Computed properties of AuHfNO (P4/mmm)

AuHfNO was built from CuHfNO (P4/mmm) by replacing Cu by Au.

How was it computed?
The geometry is from r2SCAN (VASP, 520 eV cutoff) under symmetry constraints. Values from the hybrid HSE06 (VASP) and PBEsol (VASP) follow a separate relaxation.

Computing times, on virtual CPUs of a shared Intel Xeon server
Method | k-points | One run
r2SCAN (VASP) | 11×11×9 | not given
PBEsol (VASP) | 11×11×9 | not given
TPSS (Quantum ESPRESSO) | 11×11×9 | 3.8 min on 6 CPUs
rMS-RPBEl (VASP) | 11×11×9 | not given
HSEsol (VASP) | 10×10×8 | not given
HSE06 (VASP) | 10×10×8 | not given
RPA@r2SCAN (VASP) | n/a | not given
One run is the wall time to compute the 4-atom cell from scratch, at fixed geometry with those k-points, plus any analysis of its bands, orbitals and charges, which differs between methods. HSEsol (VASP) takes its exact exchange from every second k-point along each axis. HSE06 (VASP) takes its exact exchange from every second k-point along each axis. The RPA's time for a cell covers about twenty starts of its program, on the primitive cell and several k-meshes, which count as one run.

A machine-learned potential finds that this structure, once disturbed, distorts and gains at least 420 meV per atom. r2SCAN: This metal's shear constants change too much with the k-mesh or smearing to give. HSE06 tends to make a metal's bands too wide and its moments too large, so a GGA is often nearer to measurement. The density of states is a broadened average over interpolated bands, and can be 20% or more from the value at the Fermi level itself.

Where are the atoms?
{"space_group": "P4/mmm (No. 123)", "abc_angstrom": [3.412, 3.412, 4.295], "angles": [90, 90, 90], "sites": [["N", "1b", 0, 0, 0.5], ["O", "1c", 0.5, 0.5, 0], ["Au", "1a", 0, 0, 0], ["Hf", "1d", 0.5, 0.5, 0.5]]}

What does the calculation predict?
Property | r2SCAN | HSE06 | PBEsol
Formation energy (eV/atom) | −0.949 | −0.789 | −0.909
Volume per atom (Å³) | 12.50 | 12.45 | 12.25
Bulk modulus (GPa) | 206 | n/a | 211
Density of states at E_F (states/eV per atom) | 0.24 | 0.18 | 0.24
Highest phonon at Γ (cm⁻¹) | n/a | n/a | 575

It has no band gap in r2SCAN. It has none in HSEsol or HSE06 either. The machine-learned potential SevenNet-0 disagrees on the volume per atom, giving 13.57 Å³. Local-orbital LDA in the program SIESTA disagrees on the formation energy, giving −1.228 eV/atom.

What is known of its stability?
At 0 K, PBEsol finds it unstable, with imaginary vibration at the zone centre (down to 105i cm⁻¹). The RPA's numerical error is about 5 meV per atom in a crystal with a clear gap and 15 in one without, or at times three times that, so it doesn't resolve smaller differences. In RPA@r2SCAN (VASP), at the r2SCAN geometry, this crystal's formation energy from the elements is −0.793 eV/atom.